Relaxed structures: InAl3B2P6

One point defect at a time was put into InAl3B2P6: B vacancy (site 2 of 2); Al vacancy (site 2 of 3). The perfect cell has 24 atoms. Its lattice was held, and the atoms relaxed.

InAl3B2P6 (P1), relaxed in r2SCAN (our DFT code):
24
Lattice="-0.0012 -3.657 6.1824 0.0012 -3.657 -6.1824 9.6109 1.8285 -0.002" pbc="T T T"
In 2.157 -3.658 -3.17
Al 8.591 -3.655 -3.116
Al 5.251 -1.829 -3.074
P 7.432 -1.827 -2.371
P 0.981 -5.486 -2.022
P 4.342 -3.658 -2.006
P 0.981 -1.829 -2.022
B 1.162 -5.485 -0.059
B 1.162 -1.828 -0.059
Al 7.506 -5.485 -0.013
B 4.142 -3.658 -0.012
Al 7.506 -1.828 -0.013
B 4.142 -0.001 -0.012
P 2.167 -3.658 0.507
P 2.167 -0.001 0.507
P 5.074 -5.486 0.7
P 8.864 -3.656 0.713
P 5.074 -1.829 0.7
P 8.864 0.001 0.713
In 2.156 -3.658 3.013
Al 8.59 -3.655 3.066
Al 5.25 -1.829 3.108
P 7.431 -1.827 3.812
P 4.341 -3.658 4.176

InAl3B2P6 (P1), relaxed in PBEsol (our DFT code):
24
Lattice="-0.0044 -3.6303 6.1654 0.0044 -3.6303 -6.1654 9.5717 1.8151 -0.007" pbc="T T T"
In 2.15 -3.632 -3.167
Al 8.563 -3.628 -3.118
Al 5.215 -1.816 -3.081
P 7.391 -1.812 -2.373
P 0.981 -5.447 -2.003
P 4.32 -3.631 -1.987
P 0.981 -1.816 -2.003
B 1.175 -5.445 -0.049
Al 7.474 -5.445 -0.015
B 4.123 -3.631 -0.007
B 1.175 -1.815 -0.049
Al 7.474 -1.814 -0.015
B 4.123 -0.001 -0.007
P 2.16 -3.631 0.501
P 2.16 -0.001 0.501
P 5.037 -5.446 0.684
P 8.852 -3.629 0.701
P 5.037 -1.816 0.684
P 8.852 0.001 0.701
In 2.146 -3.632 2.998
Al 8.558 -3.628 3.047
Al 5.21 -1.816 3.085
P 7.387 -1.812 3.793
P 4.316 -3.631 4.178

InAl3B2P6 (P1), relaxed in vdW-DF2 (VASP):
24
Lattice="0.0044 -3.7496 6.2878 -0.0044 -3.7496 -6.2878 9.7925 1.8748 0.0067" pbc="T T T"
In 2.197 -3.749 -3.208
Al 8.742 -3.749 -3.156
Al 5.364 -1.875 -3.099
P 7.585 -1.874 -2.413
P 0.981 -5.624 -2.058
P 0.981 -1.875 -2.058
P 4.445 -3.75 -2.038
B 1.154 -5.624 -0.076
B 1.154 -1.874 -0.076
Al 7.658 -5.624 -0.018
B 4.217 -3.75 -0.021
Al 7.658 -1.874 -0.018
B 4.217 -0.001 -0.021
P 2.208 -3.75 0.509
P 2.208 -0.001 0.509
P 5.184 -5.625 0.734
P 9.011 -3.749 0.736
P 5.184 -1.876 0.734
P 9.011 0.001 0.736
In 2.201 -3.749 3.08
Al 8.747 -3.749 3.132
Al 5.368 -1.875 3.189
P 7.589 -1.874 3.875
P 4.449 -3.75 4.25

InAl3B2P6 (P1), relaxed in r2SCAN+D4 (our DFT code):
24
Lattice="-0.0015 -3.6435 6.1657 0.0015 -3.6435 -6.1657 9.579 1.8218 -0.0025" pbc="T T T"
In 2.15 -3.644 -3.164
Al 8.562 -3.642 -3.109
Al 5.233 -1.822 -3.069
P 7.406 -1.82 -2.363
P 0.978 -5.466 -2.015
P 4.328 -3.644 -2
P 0.978 -1.823 -2.015
B 1.16 -5.465 -0.058
B 1.16 -1.822 -0.058
Al 7.478 -5.465 -0.011
B 4.13 -3.644 -0.012
Al 7.478 -1.821 -0.011
B 4.13 -0.001 -0.012
P 2.161 -3.644 0.504
P 2.161 -0.001 0.504
P 5.058 -5.466 0.698
P 8.835 -3.643 0.711
P 5.058 -1.823 0.698
P 8.835 0.001 0.711
In 2.149 -3.644 3.001
Al 8.561 -3.642 3.056
Al 5.231 -1.822 3.097
P 7.404 -1.82 3.803
P 4.326 -3.644 4.166

A neutral B vacancy (site 2 of 2) in InAl3B2P6 (P1), 24-atom cell, relaxed in r2SCAN (our DFT code):
23
Lattice="-0.0012 -3.657 6.1824 0.0012 -3.657 -6.1824 9.6109 1.8285 -0.002" pbc="T T T"
P 2.219 -3.482 -5.691
Al 5.316 -1.792 -3.152
Al 8.538 -3.645 -3.08
In 1.928 -3.337 -3.139
P 7.548 -1.674 -2.454
P 1.041 -5.48 -2.188
P 4.275 -3.624 -2.134
B 1.193 -5.484 -0.221
P 1.196 -1.846 -0.218
Al 7.514 -5.48 -0.138
B 4.169 -3.688 -0.12
Al 7.487 -1.834 -0.105
B 4.155 0.015 -0.116
P 2.229 -3.85 0.495
P 8.886 -3.657 0.549
P 5.121 -5.489 0.591
P 5.053 -1.843 0.602
P 8.766 0 0.733
Al 8.927 -3.598 2.908
In 1.834 -4.026 3.049
Al 5.156 -1.87 3.015
P 7.435 -1.918 3.694
P 4.164 -3.71 4.055

A neutral B vacancy (site 2 of 2) in InAl3B2P6 (P1), 24-atom cell, relaxed in PBEsol (our DFT code):
23
Lattice="-0.0044 -3.6303 6.1654 0.0044 -3.6303 -6.1654 9.5717 1.8151 -0.007" pbc="T T T"
P 2.209 -3.465 -5.689
Al 5.296 -1.775 -3.156
Al 8.495 -3.616 -3.056
In 1.937 -3.31 -3.146
P 7.52 -1.637 -2.443
P 1.042 -5.434 -2.173
P 4.26 -3.598 -2.12
P 1.171 -1.837 -0.268
B 1.196 -5.446 -0.215
Al 7.477 -5.443 -0.132
B 4.147 -3.659 -0.118
Al 7.45 -1.826 -0.095
B 4.134 0.01 -0.11
P 2.218 -3.816 0.478
P 5.076 -5.449 0.579
P 8.872 -3.634 0.55
P 5.013 -1.833 0.587
P 8.736 -0.005 0.744
Al 8.938 -3.568 2.915
In 1.841 -3.982 3.019
Al 5.127 -1.862 2.995
P 7.398 -1.923 3.681
P 4.136 -3.684 4.057

A neutral B vacancy (site 2 of 2) in InAl3B2P6 (P1), 24-atom cell, relaxed in vdW-DF2 (VASP):
23
Lattice="0.0044 -3.7496 6.2878 -0.0044 -3.7496 -6.2878 9.7925 1.8748 0.0067" pbc="T T T"
P 2.271 -3.554 -5.807
In 1.99 -3.432 -3.185
Al 5.427 -1.836 -3.177
Al 8.7 -3.729 -3.126
P 7.696 -1.733 -2.484
P 1.049 -5.623 -2.226
P 4.405 -3.725 -2.162
B 1.215 -5.619 -0.239
P 1.173 -1.91 -0.237
Al 7.654 -5.614 -0.129
B 4.254 -3.795 -0.129
Al 7.625 -1.881 -0.102
B 4.235 0.032 -0.135
P 2.282 -3.965 0.492
P 5.24 -5.619 0.623
P 9.038 -3.747 0.565
P 5.158 -1.896 0.63
P 8.866 -0.002 0.761
Al 9.02 -3.675 2.952
In 1.86 -4.151 3.119
Al 5.275 -1.915 3.08
P 7.588 -1.935 3.776
P 4.285 -3.794 4.123

A neutral B vacancy (site 2 of 2) in InAl3B2P6 (P1), 24-atom cell, relaxed in r2SCAN+D4 (our DFT code):
23
Lattice="-0.0015 -3.6435 6.1657 0.0015 -3.6435 -6.1657 9.579 1.8218 -0.0025" pbc="T T T"
P 2.21 -3.471 -5.675
Al 8.508 -3.631 -3.072
In 1.921 -3.322 -3.132
Al 5.3 -1.784 -3.147
P 7.523 -1.665 -2.445
P 1.038 -5.459 -2.182
P 4.26 -3.61 -2.129
B 1.189 -5.464 -0.219
P 1.193 -1.839 -0.223
Al 7.487 -5.46 -0.137
B 4.157 -3.674 -0.12
Al 7.46 -1.829 -0.103
B 4.142 0.013 -0.115
P 2.221 -3.834 0.493
P 8.856 -3.644 0.55
P 5.104 -5.469 0.589
P 5.037 -1.837 0.6
P 8.739 -0.001 0.731
Al 8.906 -3.585 2.903
In 1.828 -4.011 3.039
Al 5.137 -1.864 3.004
P 7.409 -1.913 3.683
P 4.148 -3.697 4.044

A neutral Al vacancy (site 2 of 3) in InAl3B2P6 (P1), 24-atom cell, relaxed in r2SCAN (our DFT code) (doubtful: the cell, or its vacuum, may be too small for this result):
23
Lattice="-0.0012 -3.657 6.1824 0.0012 -3.657 -6.1824 9.6109 1.8285 -0.002" pbc="T T T"
In 2.188 -3.653 -3.181
Al 8.514 -3.459 -3.055
Al 5.414 -1.845 -3.054
Al 8.512 -0.183 -3.044
P 0.957 -5.502 -2.008
P 4.348 -3.646 -2.007
P 0.956 -1.813 -2
P 7.412 -1.826 -1.913
Al 7.28 -5.457 -0.313
B 1.197 -5.598 -0.066
B 1.209 -1.701 -0.056
B 4.193 -0.045 -0.053
B 4.066 -3.62 -0.025
P 2.084 -3.679 0.501
P 2.292 0.011 0.47
P 5.057 -5.489 0.683
P 4.87 -1.855 0.696
P 9.065 -4.325 0.83
P 9.056 0.677 0.823
In 2.172 -3.661 2.988
Al 5.176 -1.827 3.018
P 7.446 -1.819 3.521
P 4.361 -3.684 4.141

A neutral Al vacancy (site 2 of 3) in InAl3B2P6 (P1), 24-atom cell, relaxed in PBEsol (our DFT code) (doubtful: the cell, or its vacuum, may be too small for this result):
23
Lattice="-0.0044 -3.6303 6.1654 0.0044 -3.6303 -6.1654 9.5717 1.8151 -0.007" pbc="T T T"
In 2.177 -3.627 -3.181
Al 8.472 -3.409 -3.057
Al 5.402 -1.834 -3.058
Al 8.469 -0.207 -3.039
P 0.948 -5.463 -1.992
P 4.326 -3.618 -1.99
P 0.951 -1.798 -1.984
P 7.368 -1.817 -1.839
Al 7.246 -5.406 -0.341
B 1.203 -5.544 -0.056
B 4.048 -3.601 -0.018
B 1.221 -1.707 -0.045
B 4.179 -0.039 -0.047
P 2.079 -3.649 0.493
P 2.282 0.011 0.463
P 5.021 -5.444 0.668
P 4.873 -1.844 0.666
P 9.041 -4.291 0.82
P 9.031 0.666 0.805
In 2.165 -3.631 2.974
Al 5.135 -1.813 2.99
P 7.411 -1.806 3.477
P 4.341 -3.66 4.14

A neutral Al vacancy (site 2 of 3) in InAl3B2P6 (P1), 24-atom cell, relaxed in vdW-DF2 (VASP) (doubtful: the cell, or its vacuum, may be too small for this result):
23
Lattice="0.0044 -3.7496 6.2878 -0.0044 -3.7496 -6.2878 9.7925 1.8748 0.0067" pbc="T T T"
In 2.227 -3.736 -3.209
Al 8.676 -3.58 -3.087
Al 5.512 -1.893 -3.079
P 0.965 -5.646 -2.036
P 4.45 -3.742 -2.042
P 7.573 -1.87 -2.004
P 0.953 -1.848 -2.025
Al 7.421 -5.608 -0.288
B 1.203 -5.775 -0.08
B 1.199 -1.694 -0.07
B 4.259 -0.069 -0.062
B 4.143 -3.687 -0.04
P 2.136 -3.772 0.503
P 2.334 0.011 0.473
P 5.171 -5.645 0.717
P 4.994 -1.904 0.705
P 9.218 -4.41 0.853
P 9.212 0.677 0.853
In 2.216 -3.757 3.046
Al 5.285 -1.878 3.082
Al 8.673 -3.903 3.202
P 7.579 -1.865 3.609
P 4.466 -3.778 4.211

A neutral Al vacancy (site 2 of 3) in InAl3B2P6 (P1), 24-atom cell, relaxed in r2SCAN+D4 (our DFT code) (doubtful: the cell, or its vacuum, may be too small for this result):
23
Lattice="-0.0015 -3.6435 6.1657 0.0015 -3.6435 -6.1657 9.579 1.8218 -0.0025" pbc="T T T"
In 2.182 -3.639 -3.176
Al 8.482 -3.441 -3.047
Al 5.403 -1.839 -3.044
Al 8.48 -0.187 -3.037
P 0.953 -5.481 -2.004
P 4.334 -3.633 -2
P 0.951 -1.806 -1.995
P 7.389 -1.82 -1.885
Al 7.253 -5.436 -0.319
B 1.192 -5.574 -0.065
B 1.204 -1.699 -0.055
B 4.183 -0.044 -0.051
B 4.054 -3.607 -0.023
P 2.076 -3.666 0.498
P 2.285 0.011 0.468
P 5.042 -5.469 0.684
P 4.868 -1.849 0.689
P 9.029 -4.305 0.826
P 9.02 0.671 0.818
In 2.165 -3.647 2.977
Al 5.157 -1.82 3.004
P 7.421 -1.812 3.505
P 4.347 -3.67 4.13
